Relaxed structures: Ba3NAs

In Ba3NAs, a fraction x of the As atoms was replaced by P. Every composition used one cell of 10 atoms with 2 of these sites, and the atoms and the lattice relaxed.

Ba3NAs (Pm-3m), relaxed in WC (Quantum ESPRESSO):
{"group": "Pm-3m", "cell": {"a": 5.368}, "sites": [["As", "1a", 0, 0, 0], ["Ba", "3c", 0, 0.5, 0.5], ["N", "1b", 0.5, 0.5, 0.5]]}

Ba3NAs (Pm-3m), relaxed in vdW-DF-cx (SIESTA):
{"group": "Pm-3m", "cell": {"a": 5.361}, "sites": [["As", "1a", 0, 0, 0], ["Ba", "3c", 0, 0.5, 0.5], ["N", "1b", 0.5, 0.5, 0.5]]}

Ba6N2AsP (Fm-3m), unstable to distortion according to a learned potential, relaxed in PBEsol (VASP):
{"group": "Fm-3m", "cell": {"a": 10.656}, "sites": [["As", "4b", 0, 0, 0.5], ["Ba", "24d", 0, 0.25, 0.25], ["N", "8c", 0.25, 0.25, 0.25], ["P", "4a", 0, 0, 0]]}

Ba6N2AsP (Fm-3m), unstable to distortion according to a learned potential, relaxed in WC (Quantum ESPRESSO):
{"group": "Fm-3m", "cell": {"a": 10.703}, "sites": [["As", "4b", 0, 0, 0.5], ["Ba", "24d", 0, 0.25, 0.25], ["N", "8c", 0.25, 0.25, 0.25], ["P", "4a", 0, 0, 0]]}

Ba6N2AsP (Fm-3m), unstable to distortion according to a learned potential, relaxed in vdW-DF-cx (SIESTA):
{"group": "Fm-3m", "cell": {"a": 10.687}, "sites": [["As", "4b", 0, 0, 0.5], ["Ba", "24d", 0, 0.25, 0.25], ["N", "8c", 0.25, 0.25, 0.25], ["P", "4a", 0, 0, 0]]}

Ba3NP (Pm-3m), relaxed in r2SCAN (VASP):
{"group": "Pm-3m", "cell": {"a": 5.377}, "sites": [["Ba", "3c", 0, 0.5, 0.5], ["N", "1b", 0.5, 0.5, 0.5], ["P", "1a", 0, 0, 0]]}

Ba3NP (Pm-3m), relaxed in PBEsol (VASP):
{"group": "Pm-3m", "cell": {"a": 5.31}, "sites": [["Ba", "3c", 0, 0.5, 0.5], ["N", "1b", 0.5, 0.5, 0.5], ["P", "1a", 0, 0, 0]]}

Ba3NP (Pm-3m), relaxed in vdW-DF-cx (SIESTA):
{"group": "Pm-3m", "cell": {"a": 5.325}, "sites": [["Ba", "3c", 0, 0.5, 0.5], ["N", "1b", 0.5, 0.5, 0.5], ["P", "1a", 0, 0, 0]]}
